Relaxed structures: La2Pd2Cd

One point defect at a time was put into La2Pd2Cd: Cd-on-Pd antisite; Pd interstitial. The perfect cell has 30 atoms. Its lattice was held, and the atoms relaxed.

A neutral Cd-on-Pd antisite in La2Pd2Cd (P4/mbm), 30-atom cell, relaxed in PBEsol:
{"group": "Amm2", "cell": {"a": 11.856, "b": 10.958, "c": 10.958}, "sites": [["Cd", "2a", 0, 0, 0.6265], ["Cd", "4d", 0, 0.2496, 0.2502], ["Cd", "8f", 0.3355, 0.249, 0.7479], ["La", "2b", 0.5, 0, 0.1766], ["La", "2b", 0.5, 0, 0.8215], ["La", "4c", 0.1662, 0, 0.1769], ["La", "4c", 0.175, 0, 0.8363], ["La", "4e", 0.5, 0.1713, 0.4992], ["La", "8f", 0.1713, 0.1809, 0.4937], ["Pd", "2a", 0, 0, 0.3735], ["Pd", "4c", 0.3281, 0, 0.6278], ["Pd", "4c", 0.3322, 0, 0.3713], ["Pd", "4d", 0, 0.1279, 0.0019], ["Pd", "8f", 0.3389, 0.1282, 0.0021]]}

A neutral Pd interstitial in La2Pd2Cd (P4/mbm), 30-atom cell, relaxed in PBEsol:
31
Lattice="7.7486 0 0 0 7.7486 0 0 0 11.856" pbc="T T T"
Pd 1.043 2.908 0.04
La 2.43 1.192 1.976
La 6.289 2.517 1.976
Pd 3.411 3.817 1.976
La 1.111 5.338 1.976
La 5.163 6.328 1.976
Pd 1.043 2.908 3.912
Cd 7.676 0.033 3.97
Pd 4.835 0.96 3.996
Pd 6.721 4.832 4.018
Pd 2.86 6.697 3.973
Cd 3.962 3.867 4.509
La 2.479 1.303 5.932
La 1.303 5.241 5.946
La 6.476 2.485 5.97
La 5.24 6.467 5.982
Pd 4.837 1.029 7.904
Pd 1.031 2.901 7.904
Cd 3.88 3.872 7.904
Pd 6.744 4.866 7.904
Pd 2.868 6.745 7.904
Cd 0.012 7.735 7.904
La 6.476 2.485 9.838
La 5.24 6.467 9.826
La 2.479 1.303 9.876
La 1.303 5.241 9.862
Cd 3.962 3.867 11.299
Cd 7.676 0.033 11.838
Pd 4.835 0.96 11.812
Pd 6.721 4.832 11.79
Pd 2.86 6.697 11.835
